Relaxed structures: Cu11In9

In Cu11In9, one In atom in 18 (site 1 of 5) was replaced by Zn, Cd or Pb. All runs used one cell of 40 atoms, in which the atoms and the lattice relaxed.

Cu11In9 (P2/m), relaxed in r2SCAN:
{"group": "P2/m", "cell": {"a": 7.358, "b": 4.342, "c": 10.404, "beta": 90.75}, "sites": [["Cu", "1a", 0, 0, 0], ["Cu", "1c", 0, 0, 0.5], ["Cu", "1e", 0.5, 0.5, 0], ["Cu", "2m", 0.0246, 0, 0.7626], ["Cu", "2m", 0.3268, 0, 0.6183], ["Cu", "2n", 0.1562, 0.5, 0.888], ["Cu", "2n", 0.4681, 0.5, 0.7502], ["In", "1h", 0.5, 0.5, 0.5], ["In", "2m", 0.3049, 0, 0.3418], ["In", "2m", 0.3586, 0, 0.8874], ["In", "2n", 0.1139, 0.5, 0.625], ["In", "2n", 0.195, 0.5, 0.1424]]}

Cu11In9 (P2/m), relaxed in PBEsol:
{"group": "P2/m", "cell": {"a": 7.311, "b": 4.317, "c": 10.348, "beta": 90.62}, "sites": [["Cu", "1a", 0, 0, 0], ["Cu", "1c", 0, 0, 0.5], ["Cu", "1e", 0.5, 0.5, 0], ["Cu", "2m", 0.0254, 0, 0.7628], ["Cu", "2m", 0.3269, 0, 0.6191], ["Cu", "2n", 0.1552, 0.5, 0.8879], ["Cu", "2n", 0.4659, 0.5, 0.7501], ["In", "1h", 0.5, 0.5, 0.5], ["In", "2m", 0.3044, 0, 0.3422], ["In", "2m", 0.359, 0, 0.8881], ["In", "2n", 0.1125, 0.5, 0.6248], ["In", "2n", 0.1965, 0.5, 0.1426]]}

Cu11In9 (P2/m), relaxed in HSE06:
{"group": "P2/m", "cell": {"a": 7.41, "b": 4.38, "c": 10.501, "beta": 90.64}, "sites": [["Cu", "1a", 0, 0, 0], ["Cu", "1c", 0, 0, 0.5], ["Cu", "1e", 0.5, 0.5, 0], ["Cu", "2m", 0.0275, 0, 0.7617], ["Cu", "2m", 0.3284, 0, 0.6175], ["Cu", "2n", 0.1574, 0.5, 0.8871], ["Cu", "2n", 0.4676, 0.5, 0.7497], ["In", "1h", 0.5, 0.5, 0.5], ["In", "2m", 0.3043, 0, 0.3403], ["In", "2m", 0.3599, 0, 0.8881], ["In", "2n", 0.1136, 0.5, 0.6236], ["In", "2n", 0.1945, 0.5, 0.1427]]}

Cu11In9 (P2/m), relaxed in HISS:
{"group": "P2/m", "cell": {"a": 7.375, "b": 4.365, "c": 10.462, "beta": 90.58}, "sites": [["Cu", "1a", 0, 0, 0], ["Cu", "1c", 0, 0, 0.5], ["Cu", "1e", 0.5, 0.5, 0], ["Cu", "2m", 0.0278, 0, 0.761], ["Cu", "2m", 0.329, 0, 0.6168], ["Cu", "2n", 0.1579, 0.5, 0.8874], ["Cu", "2n", 0.4677, 0.5, 0.7494], ["In", "1h", 0.5, 0.5, 0.5], ["In", "2m", 0.305, 0, 0.3394], ["In", "2m", 0.3599, 0, 0.8883], ["In", "2n", 0.114, 0.5, 0.6231], ["In", "2n", 0.1937, 0.5, 0.1435]]}

Zn substituting for In (site 1 of 5) in Cu11In9 (P2/m), 1 in 18, relaxed in r2SCAN:
{"group": "C2/m", "cell": {"a": 14.674, "b": 8.645, "c": 12.612, "beta": 124.88}, "sites": [["Cu", "4f", 0.25, 0.25, 0.5], ["Cu", "4g", 0, 0.2502, 0], ["Cu", "4i", 0.1321, 0.5, 0.1093], ["Cu", "4i", 0.1351, 0, 0.1126], ["Cu", "4i", 0.1357, 0, 0.7417], ["Cu", "4i", 0.1407, 0.5, 0.7498], ["Cu", "4i", 0.2495, 0.5, 0.9999], ["Cu", "8j", 0.1318, 0.2512, 0.2386], ["Cu", "8j", 0.1405, 0.2467, 0.6143], ["In", "2d", 0, 0.5, 0.5], ["In", "4i", 0.0237, 0.5, 0.852], ["In", "4i", 0.0265, 0, 0.8582], ["In", "4i", 0.2471, 0, 0.3754], ["In", "4i", 0.2489, 0, 0.6217], ["In", "8j", 0.0203, 0.2403, 0.3456], ["In", "8j", 0.2372, 0.2514, 0.1143], ["Zn", "2c", 0, 0, 0.5]]}

Zn substituting for In (site 1 of 5) in Cu11In9 (P2/m), 1 in 18, relaxed in PBEsol:
{"group": "C2/m", "cell": {"a": 14.582, "b": 8.596, "c": 12.553, "beta": 124.98}, "sites": [["Cu", "4f", 0.25, 0.25, 0.5], ["Cu", "4g", 0, 0.2501, 0], ["Cu", "4i", 0.1317, 0.5, 0.1094], ["Cu", "4i", 0.1348, 0, 0.113], ["Cu", "4i", 0.1368, 0, 0.7419], ["Cu", "4i", 0.1418, 0.5, 0.7497], ["Cu", "4i", 0.2494, 0.5, 0.9999], ["Cu", "8j", 0.1321, 0.2513, 0.2385], ["Cu", "8j", 0.1411, 0.2469, 0.6152], ["In", "2d", 0, 0.5, 0.5], ["In", "4i", 0.0242, 0.5, 0.8516], ["In", "4i", 0.0272, 0, 0.8583], ["In", "4i", 0.2465, 0, 0.3758], ["In", "4i", 0.2494, 0, 0.6215], ["In", "8j", 0.0206, 0.2398, 0.346], ["In", "8j", 0.2369, 0.2513, 0.1135], ["Zn", "2c", 0, 0, 0.5]]}

Zn substituting for In (site 1 of 5) in Cu11In9 (P2/m), 1 in 18, relaxed in HSE06:
{"group": "C2/m", "cell": {"a": 14.769, "b": 8.732, "c": 12.732, "beta": 124.89}, "sites": [["Cu", "4f", 0.25, 0.25, 0.5], ["Cu", "4g", 0, 0.2504, 0], ["Cu", "4i", 0.1334, 0.5, 0.1102], ["Cu", "4i", 0.1358, 0, 0.1131], ["Cu", "4i", 0.1366, 0, 0.7422], ["Cu", "4i", 0.1409, 0.5, 0.7493], ["Cu", "4i", 0.2492, 0.5, 0.9997], ["Cu", "8j", 0.1336, 0.2513, 0.2394], ["Cu", "8j", 0.1399, 0.2471, 0.6136], ["In", "2d", 0, 0.5, 0.5], ["In", "4i", 0.0229, 0.5, 0.8514], ["In", "4i", 0.0261, 0, 0.8576], ["In", "4i", 0.2472, 0, 0.3765], ["In", "4i", 0.2481, 0, 0.6202], ["In", "8j", 0.0193, 0.2412, 0.3436], ["In", "8j", 0.2372, 0.2512, 0.1133], ["Zn", "2c", 0, 0, 0.5]]}

Cd substituting for In (site 1 of 5) in Cu11In9 (P2/m), 1 in 18, relaxed in r2SCAN:
{"group": "C2/m", "cell": {"a": 14.678, "b": 8.681, "c": 12.64, "beta": 124.6}, "sites": [["Cd", "2c", 0, 0, 0.5], ["Cu", "4f", 0.25, 0.25, 0.5], ["Cu", "4g", 0, 0.2495, 0], ["Cu", "4i", 0.1318, 0.5, 0.1089], ["Cu", "4i", 0.134, 0, 0.1122], ["Cu", "4i", 0.1417, 0.5, 0.7501], ["Cu", "4i", 0.1424, 0, 0.7507], ["Cu", "4i", 0.2493, 0.5, 0.9995], ["Cu", "8j", 0.1305, 0.2503, 0.2376], ["Cu", "8j", 0.1457, 0.2505, 0.6185], ["In", "2d", 0, 0.5, 0.5], ["In", "4i", 0.0249, 0.5, 0.854], ["In", "4i", 0.0269, 0, 0.8576], ["In", "4i", 0.2447, 0, 0.3753], ["In", "4i", 0.2469, 0.5, 0.3746], ["In", "8j", 0.0182, 0.247, 0.3433], ["In", "8j", 0.2353, 0.2502, 0.1125]]}

Cd substituting for In (site 1 of 5) in Cu11In9 (P2/m), 1 in 18, relaxed in PBEsol:
{"group": "C2/m", "cell": {"a": 14.587, "b": 8.628, "c": 12.583, "beta": 124.7}, "sites": [["Cd", "2c", 0, 0, 0.5], ["Cu", "4f", 0.25, 0.25, 0.5], ["Cu", "4g", 0, 0.2495, 0], ["Cu", "4i", 0.1308, 0.5, 0.1087], ["Cu", "4i", 0.1338, 0, 0.1124], ["Cu", "4i", 0.1428, 0.5, 0.7497], ["Cu", "4i", 0.1434, 0, 0.7507], ["Cu", "4i", 0.2492, 0.5, 0.9993], ["Cu", "8j", 0.1308, 0.2505, 0.2375], ["Cu", "8j", 0.1459, 0.2506, 0.6192], ["In", "2d", 0, 0.5, 0.5], ["In", "4i", 0.0255, 0.5, 0.8533], ["In", "4i", 0.0276, 0, 0.8578], ["In", "4i", 0.2439, 0, 0.3754], ["In", "4i", 0.2465, 0.5, 0.375], ["In", "8j", 0.0187, 0.2457, 0.3438], ["In", "8j", 0.2352, 0.2503, 0.1118]]}

Cd substituting for In (site 1 of 5) in Cu11In9 (P2/m), 1 in 18, relaxed in HSE06:
{"group": "C2/m", "cell": {"a": 14.781, "b": 8.762, "c": 12.761, "beta": 124.61}, "sites": [["Cd", "2c", 0, 0, 0.5], ["Cu", "4f", 0.25, 0.25, 0.5], ["Cu", "4g", 0, 0.2496, 0], ["Cu", "4i", 0.1329, 0.5, 0.1096], ["Cu", "4i", 0.1349, 0, 0.1129], ["Cu", "4i", 0.1416, 0.5, 0.7495], ["Cu", "4i", 0.1428, 0, 0.7504], ["Cu", "4i", 0.2491, 0.5, 0.9993], ["Cu", "8j", 0.1323, 0.2503, 0.2384], ["Cu", "8j", 0.1447, 0.2506, 0.6176], ["In", "2d", 0, 0.5, 0.5], ["In", "4i", 0.0241, 0.5, 0.8535], ["In", "4i", 0.0266, 0, 0.8574], ["In", "4i", 0.245, 0, 0.3765], ["In", "4i", 0.2474, 0.5, 0.376], ["In", "8j", 0.0174, 0.2471, 0.3413], ["In", "8j", 0.2356, 0.2501, 0.1118]]}

Pb substituting for In (site 1 of 5) in Cu11In9 (P2/m), 1 in 18, relaxed in r2SCAN:
{"group": "C2/m", "cell": {"a": 14.756, "b": 8.719, "c": 12.707, "beta": 124.72}, "sites": [["Cu", "4f", 0.25, 0.25, 0.5], ["Cu", "4g", 0, 0.2506, 0], ["Cu", "4i", 0.1336, 0, 0.1119], ["Cu", "4i", 0.1362, 0.5, 0.1146], ["Cu", "4i", 0.1415, 0.5, 0.7508], ["Cu", "4i", 0.1439, 0, 0.7554], ["Cu", "4i", 0.2498, 0.5, 0.9992], ["Cu", "8j", 0.1302, 0.2494, 0.2364], ["Cu", "8j", 0.1506, 0.2552, 0.6228], ["In", "2d", 0, 0.5, 0.5], ["In", "4i", 0.0265, 0, 0.8576], ["In", "4i", 0.0279, 0.5, 0.8617], ["In", "4i", 0.2409, 0.5, 0.3733], ["In", "4i", 0.2413, 0, 0.3746], ["In", "8j", 0.018, 0.2561, 0.3403], ["In", "8j", 0.2344, 0.2494, 0.1113], ["Pb", "2c", 0, 0, 0.5]]}

Pb substituting for In (site 1 of 5) in Cu11In9 (P2/m), 1 in 18, relaxed in PBEsol:
{"group": "C2/m", "cell": {"a": 14.658, "b": 8.673, "c": 12.644, "beta": 124.76}, "sites": [["Cu", "4f", 0.25, 0.25, 0.5], ["Cu", "4g", 0, 0.2506, 0], ["Cu", "4i", 0.1329, 0, 0.1117], ["Cu", "4i", 0.1353, 0.5, 0.1143], ["Cu", "4i", 0.1428, 0.5, 0.7508], ["Cu", "4i", 0.1453, 0, 0.7552], ["Cu", "4i", 0.2499, 0.5, 0.9993], ["Cu", "8j", 0.1305, 0.2493, 0.2362], ["Cu", "8j", 0.1508, 0.255, 0.6234], ["In", "2d", 0, 0.5, 0.5], ["In", "4i", 0.0271, 0, 0.857], ["In", "4i", 0.0285, 0.5, 0.8611], ["In", "4i", 0.2403, 0.5, 0.3733], ["In", "4i", 0.2408, 0, 0.3748], ["In", "8j", 0.0185, 0.2562, 0.3409], ["In", "8j", 0.2342, 0.2494, 0.1106], ["Pb", "2c", 0, 0, 0.5]]}

Pb substituting for In (site 1 of 5) in Cu11In9 (P2/m), 1 in 18, relaxed in HSE06:
{"group": "C2/m", "cell": {"a": 14.878, "b": 8.792, "c": 12.828, "beta": 124.72}, "sites": [["Cu", "4f", 0.25, 0.25, 0.5], ["Cu", "4g", 0, 0.2506, 0], ["Cu", "4i", 0.1354, 0, 0.1135], ["Cu", "4i", 0.1377, 0.5, 0.1161], ["Cu", "4i", 0.1411, 0.5, 0.7504], ["Cu", "4i", 0.1429, 0, 0.7544], ["Cu", "4i", 0.25, 0.5, 0.9995], ["Cu", "8j", 0.1323, 0.2492, 0.2373], ["Cu", "8j", 0.1491, 0.2548, 0.622], ["In", "2d", 0, 0.5, 0.5], ["In", "4i", 0.0259, 0, 0.8577], ["In", "4i", 0.0276, 0.5, 0.8621], ["In", "4i", 0.2413, 0.5, 0.3746], ["In", "4i", 0.2424, 0, 0.3763], ["In", "8j", 0.018, 0.256, 0.3392], ["In", "8j", 0.235, 0.2494, 0.1109], ["Pb", "2c", 0, 0, 0.5]]}

Pb substituting for In (site 1 of 5) in Cu11In9 (P2/m), 1 in 18, relaxed in HISS:
{"group": "C2/m", "cell": {"a": 14.816, "b": 8.754, "c": 12.796, "beta": 124.85}, "sites": [["Cu", "4f", 0.25, 0.25, 0.5], ["Cu", "4g", 0, 0.2506, 0], ["Cu", "4i", 0.1351, 0, 0.113], ["Cu", "4i", 0.1375, 0.5, 0.1158], ["Cu", "4i", 0.141, 0.5, 0.7502], ["Cu", "4i", 0.1425, 0, 0.754], ["Cu", "4i", 0.2499, 0, 0.0005], ["Cu", "8j", 0.1326, 0.2493, 0.238], ["Cu", "8j", 0.1485, 0.2546, 0.6215], ["In", "2d", 0, 0.5, 0.5], ["In", "4i", 0.0252, 0, 0.8569], ["In", "4i", 0.0272, 0.5, 0.8615], ["In", "4i", 0.2414, 0.5, 0.375], ["In", "4i", 0.2429, 0, 0.3767], ["In", "8j", 0.0172, 0.2558, 0.3381], ["In", "8j", 0.2346, 0.2495, 0.1104], ["Pb", "2c", 0, 0, 0.5]]}
